Crystal record: Ba2Pd4PBi3 (P4mm)

This crystal was built from Ba2Pd4PAs3 (P4mm; itself made from BaPd2As2 by substitution) by replacing As by Bi.

Structure relaxed by PBE in the program VASP. Relaxed separately: the machine-learned potential PET-OMat-S.

Computing times, on virtual CPUs of a shared server
Method | k-points | One run
PBE (VASP) | 7×7×3 | 3.3 min on 2 CPUs
SCAN (VASP) | 7×7×3 | 5 min on 4 CPUs
PET-OMat-S | n/a | under 1 s on 1 CPU
One run is the wall time to compute the 10-atom cell from scratch, at fixed geometry with those k-points, plus any analysis of its bands, orbitals and charges, which differs between methods.

A machine-learned potential finds that this structure, once disturbed, distorts and gains at least 15 meV per atom. The density of states is a broadened average over interpolated bands, and can be 20% or more from the value at the Fermi level itself. The formation energy's elemental references include orthorhombic P.

{"space_group": "P4mm (No. 99)", "abc_angstrom": [4.538, 4.538, 12.831], "angles": [90, 90, 90], "sites": [["P", "1b", 0.5, 0.5, 0.86], ["Bi", "1b", 0.5, 0.5, 0.3686], ["Bi", "1b", 0.5, 0.5, 0.1147], ["Bi", "1b", 0.5, 0.5, 0.6409], ["Pd", "2c", 0, 0.5, 0.241], ["Pd", "2c", 0, 0.5, 0.7805], ["Ba", "1a", 0, 0, 0.9791], ["Ba", "1a", 0, 0, 0.4938]]}

Formation energy (eV/atom): PBE gives −0.552, PET-OMat-S gives −0.558
Volume per atom (Å³): PBE gives 26.42, PET-OMat-S gives 26.29
Bulk modulus (GPa): PET-OMat-S gives 49
Density of states at E_F (states/eV per atom): PBE gives 0.57

It has no band gap in PBE.

At 0 K, PET-OMat-S finds it unstable, with imaginary vibration in a supercell of 40 atoms (down to 43i cm⁻¹).